Relaxed structures: VFeSb

One point defect at a time was put into VFeSb: Fe vacancy; Sb vacancy. The perfect cell has 24 atoms. Its lattice was held, and the atoms relaxed.

A neutral Fe vacancy in VFeSb (F-43m), 24-atom cell, spin-polarized, relaxed in PBEsol (Quantum ESPRESSO):
{"group": "F-43m", "cell": {"a": 11.444}, "sites": [["Fe", "4c", 0.25, 0.25, 0.25], ["Fe", "24f", 0, 0, 0.2493], ["Sb", "16e", 0.1269, 0.1269, 0.3731], ["Sb", "16e", 0.1328, 0.1328, 0.8672], ["V", "16e", 0.1211, 0.1211, 0.6211], ["V", "16e", 0.1217, 0.1217, 0.1217]]}

A neutral Sb vacancy in VFeSb (F-43m), 24-atom cell, relaxed in PBEsol (Quantum ESPRESSO):
{"group": "F-43m", "cell": {"a": 11.444}, "sites": [["Fe", "16e", 0.125, 0.125, 0.125], ["Fe", "16e", 0.1312, 0.1312, 0.6312], ["Sb", "4c", 0.25, 0.25, 0.25], ["Sb", "24f", 0, 0, 0.2494], ["V", "4a", 0, 0, 0], ["V", "4b", 0, 0, 0.5], ["V", "24g", 0.0011, 0.25, 0.75]]}
